Relaxed structures from a DFT study of interstitial Ru in BN (F-43m)

They can include metastable forms and reference structures, such as a clean host or a free molecule. Learned potentials proposed many of the starting structures, and made any amorphous part.

A periodic cell (B64N64Ru, charge -2), relaxed in DD-RSH-CAM:
129
Lattice="-7.2194 0 7.2194 0 7.2194 7.2194 -7.2194 7.2194 0" pbc="T T T"
B -0.154 0.159 0.154
B -5.716 5.605 0.274
B -1.847 0.022 1.848
B -3.62 1.838 1.788
B -3.628 5.422 1.802
B -5.426 7.242 1.828
B -7.276 5.421 1.855
N -2.707 2.731 2.704
N -4.519 4.519 2.71
N -6.335 6.328 2.728
N -8.128 8.147 2.722
B -3.54 0.04 3.539
B -5.412 1.828 3.585
B -1.788 1.837 3.621
B -3.607 3.624 3.608
B -5.42 5.42 3.61
B -1.8 5.421 3.629
B -7.227 7.233 3.618
N -4.505 2.724 4.503
N -6.317 4.513 4.51
N -2.71 4.518 4.517
N -8.119 6.32 4.51
N -4.512 6.317 4.511
N -6.312 8.12 4.506
N -9.892 8.157 4.5
N -8.111 9.941 4.516
B -5.224 0.123 5.223
B -7.205 1.8 5.417
B -3.585 1.828 5.412
B -5.41 3.61 5.411
B -10.706 5.354 5.385
B -7.22 5.415 5.412
B -3.609 5.42 5.42
B -9.02 7.226 5.41
B -5.412 7.225 5.412
B -1.826 7.241 5.428
B -7.211 9.034 5.412
B -9.026 10.834 5.431
B -0.269 5.601 5.715
N -6.312 2.711 6.311
N -8.114 4.508 6.309
N -4.511 4.512 6.316
N -9.907 6.305 6.31
N -6.314 6.317 6.312
N -2.728 6.328 6.333
N -8.115 8.12 6.312
N -4.508 8.12 6.311
N -11.696 8.16 6.294
N -9.92 9.928 6.315
N -6.299 9.911 6.297
N -8.223 11.704 6.387
B -9.031 1.828 7.215
B -5.416 1.801 7.207
B -7.218 3.611 7.219
B -9.023 5.413 7.219
B -5.412 5.415 7.221
B -10.868 7.187 7.194
B -7.217 7.221 7.217
B -3.617 7.233 7.227
B -9.022 9.014 7.217
B -5.413 9.035 7.21
B -10.825 10.82 7.219
B -7.212 10.845 7.213
B -9.073 12.64 7.276
N -8.126 2.729 8.124
N -9.928 4.523 8.116
N -6.31 4.508 8.113
N -8.115 6.313 8.113
N -4.511 6.32 8.118
N -9.925 8.1 8.107
N -6.313 8.12 8.113
N -2.724 8.148 8.126
N -11.722 9.91 8.101
N -8.119 9.907 8.118
N -4.519 9.942 8.108
N -9.941 11.721 8.132
N -11.766 6.349 8.184
N -13.554 8.179 8.16
N -6.388 11.704 8.224
N -8.238 13.578 8.237
B -7.215 1.828 9.032
B -9.026 3.635 9.026
B -7.219 5.413 9.023
B -9.02 7.207 9.021
B -5.41 7.227 9.019
B -10.819 9.001 9.006
B -7.216 9.014 9.022
B -12.618 10.805 9.003
B -9.017 10.813 9.018
B -5.431 10.835 9.027
B -10.812 12.629 9.014
N -8.118 4.522 9.924
N -9.924 6.311 9.924
N -6.311 6.306 9.905
N -11.723 8.108 9.916
N -8.109 8.101 9.924
N -4.502 8.158 9.89
N -13.53 9.886 9.877
N -9.9 9.895 9.9
N -6.316 9.928 9.919
N -11.671 11.706 9.858
N -8.134 11.721 9.94
N -9.911 13.548 9.91
B -5.383 5.36 10.709
B -10.82 7.211 10.821
B -12.613 8.995 10.793
B -9.004 9.001 10.82
B -14.404 10.806 10.799
B -10.791 10.792 10.792
B -7.218 10.821 10.826
B -9.012 12.629 10.813
B -7.194 7.187 10.868
N -13.346 11.472 11.468
N -11.561 13.62 11.552
N -9.917 8.108 11.723
N -6.296 8.16 11.695
N -11.658 9.813 11.655
N -8.102 9.91 11.721
N -9.858 11.705 11.668
N -8.182 6.347 11.764
B -12.535 10.675 12.533
B -10.793 8.995 12.614
B -9.001 10.805 12.619
Ru -12.846 12.767 12.854
N -11.468 11.466 13.339
N -9.877 9.886 13.53
N -8.161 8.178 13.554
N -13.965 13.588 13.966
B -10.798 10.804 14.403

A periodic cell (B64N64Ru, charge +4), relaxed in DD-RSH-CAM:
129
Lattice="-7.2194 0 7.2194 0 7.2194 7.2194 -7.2194 7.2194 0" pbc="T T T"
B -3.545 3.569 0.076
B -0.041 1.747 1.768
B -3.602 1.798 1.806
B -5.403 3.615 1.818
B -1.808 3.577 1.813
B -7.216 5.413 1.812
B -3.596 5.418 1.839
B -5.427 7.2 1.807
N -2.709 2.691 2.707
N -4.503 4.512 2.714
N -6.318 6.307 2.708
N -8.138 8.093 2.7
B -0.116 3.513 3.522
B -5.498 8.918 3.528
B -3.578 0.052 3.582
B -5.412 1.819 3.615
B -1.822 1.784 3.593
B -7.21 3.615 3.625
B -3.61 3.604 3.615
B -5.411 5.408 3.616
B -1.82 5.41 3.62
B -8.971 5.452 3.646
B -7.221 7.201 3.6
B -3.612 7.206 3.622
N -4.508 2.704 4.517
N -6.312 4.512 4.522
N -2.706 4.507 4.513
N -8.089 6.344 4.534
N -4.511 6.315 4.515
N -9.911 8.129 4.531
N -6.33 8.103 4.5
N -8.148 9.898 4.497
B -5.721 10.538 5.22
B -7.222 1.798 5.427
B -3.605 1.819 5.422
B -5.413 3.604 5.417
B -1.82 3.61 5.415
B -7.188 5.417 5.432
B -3.611 5.409 5.417
B -0.052 5.434 5.439
B -5.405 7.206 5.416
B -1.81 7.212 5.429
B -8.961 7.274 5.432
B -7.256 8.986 5.394
B -3.579 8.979 5.448
B -5.442 0.05 5.454
B -8.951 3.569 5.485
B -10.347 5.365 5.904
N -6.318 2.691 6.317
N -4.513 4.507 6.319
N -6.303 6.323 6.327
N -2.709 6.312 6.317
N -11.715 8.13 6.336
N -4.507 8.123 6.314
N -8.092 8.153 6.333
N -9.922 9.932 6.323
N -6.328 9.92 6.328
N -8.125 11.731 6.316
N -8.074 4.505 6.367
N -9.792 6.479 6.453
B -5.434 1.784 7.208
B -7.214 3.577 7.219
B -3.613 3.61 7.207
B -5.407 5.41 7.207
B -1.809 5.417 7.22
B -7.187 7.236 7.229
B -3.6 7.212 7.218
B -5.385 9.017 7.233
B -1.799 8.989 7.229
B -9.012 9.055 7.235
B -7.225 10.859 7.237
B -7.227 14.419 7.223
B -8.922 5.41 7.325
B -12.6 5.453 7.277
B -10.815 7.274 7.286
N -8.13 2.679 8.115
N -6.335 4.491 8.104
N -4.511 6.316 8.117
N -13.545 8.093 8.108
N -6.3 8.138 8.125
N -2.708 8.103 8.125
N -11.748 9.898 8.098
N -8.112 9.95 8.133
N -4.499 9.926 8.127
N -9.93 11.731 8.12
N -6.295 11.737 8.12
N -8.124 13.521 8.122
N -9.878 4.505 8.17
N -11.712 6.345 8.156
N -8.088 6.339 8.156
N -9.911 8.153 8.153
B -5.504 3.514 8.912
B -7.262 5.388 8.984
B -3.591 5.433 8.974
B -5.394 7.241 9.001
B -10.851 8.986 8.992
B -7.207 9.044 9.04
B -9.01 10.858 9.021
B -9.027 14.418 9.021
B -9.017 7.236 9.06
N -11.801 11.682 9.8
N -8.141 4.491 9.91
N -9.918 6.323 9.942
N -6.351 6.343 9.894
N -11.745 8.103 9.915
N -8.119 8.137 9.945
N -4.514 8.13 9.921
N -13.584 9.872 9.879
N -9.92 9.918 9.916
N -6.311 9.936 9.934
N -8.126 11.736 9.95
N -9.943 13.51 9.952
B -5.765 5.217 10.479
B -11.024 10.543 10.528
B -7.245 7.241 10.854
B -9.013 9.017 10.862
N -8.126 6.315 11.734
N -9.93 8.123 11.737
N -6.323 8.129 11.733
N -11.791 9.856 11.674
N -8.117 9.925 11.746
N -13.661 11.676 11.663
Ru -11.647 11.927 11.824
N -11.687 13.75 11.78
N -9.735 11.878 11.971
N -8.12 8.103 13.537
N -9.919 9.912 13.546
N -13.513 13.511 13.524
N -11.497 11.878 13.731
